Relaxed structures: TiCoSi

The amount of Ru in TiCoSi was varied, by putting it in place of one Co atom in cells of 27 and 18 atoms. In each cell the atoms and the lattice relaxed.

TiCoSi (P-62m), relaxed in PBEsol (GPAW):
{"group": "P-62m", "cell": {"a": 5.964, "c": 3.687}, "sites": [["Co", "3f", 0, 0.7577, 0], ["Si", "1b", 0, 0, 0.5], ["Si", "2c", "1/3", "2/3", 0], ["Ti", "3g", 0, 0.4344, 0.5]]}

Ru substituting for Co in TiCoSi (P-62m), 16.7% Ru, spin-polarized, relaxed in PBEsol (GPAW):
{"group": "Amm2", "cell": {"a": 7.354, "b": 10.373, "c": 6.08}, "sites": [["Co", "2b", 0.5, 0, 0.759], ["Co", "4d", 0, 0.1209, 0.1266], ["Co", "4e", 0.5, 0.1234, 0.1194], ["Ru", "2a", 0, 0, 0.7591], ["Si", "4c", 0.2547, 0, 0.0114], ["Si", "4d", 0, 0.1744, 0.4949], ["Si", "4e", 0.5, 0.1635, 0.4958], ["Ti", "4c", 0.2416, 0, 0.4332], ["Ti", "8f", 0.2546, 0.2149, 0.7798]]}
